ZnInPO (Pmc21)

This crystal was modelled from ZnInNO (Pmc21) by replacing N by P.

r2SCAN: meta-GGA DFT (VASP), gave the structure
PBEsol: plane-wave DFT (VASP), relaxed for itself
SevenNet-l3i5: machine-learned potential, relaxed for itself

Computing times, on virtual CPUs of a shared Intel Xeon server
Method | k-points | One run
r2SCAN (VASP) | 11×7×7 | not given
r2SCAN (GPAW) | 11×7×7 | 8.1 min on 8 CPUs
PBEsol (VASP) | 11×7×7 | not given
SCAN+rVV10 (VASP) | 11×7×7 | not given
r2SCAN+D3(BJ) (VASP) | 11×7×7 | not given
HSE06 (VASP) | 10×6×6 | not given
SevenNet-l3i5 | n/a | under 1 s on 1 CPU
One run is the wall time to compute the 8-atom cell from scratch, at fixed geometry with those k-points, plus any analysis of its bands, orbitals and charges, which differs between methods. HSE06 (VASP) takes its exact exchange from every second k-point along each axis.

The formation energy's elemental references include orthorhombic P. The density of states is a broadened average over interpolated bands, and can be 20% or more from the value at the Fermi level itself.

The crystal is orthorhombic, Pmc21 (No. 26), with a = 3.886 Å, b = 6.205 Å, c = 5.890 Å. Its sites are P 2b (1/2, 0.707, 0.402); O 2a (0, 0.159, 0.383); Zn 2a (0, 0.140, 0.033); In 2b (1/2, 0.307, 0.475).

Method | Formation energy (eV/atom) | Volume per atom (Å³) | Bulk modulus (GPa) | Density of states within 0.4 eV of E_F (states/eV per atom)
r2SCAN | −0.873 | 17.75 | n/a | 0.08
PBEsol | −0.726 | 17.59 | n/a | 0.10
SevenNet-l3i5 | −0.715 | 18.24 | 76 | n/a

It has no band gap in r2SCAN.

At 0 K, SevenNet-l3i5 finds no imaginary vibration in a supercell of 64 atoms.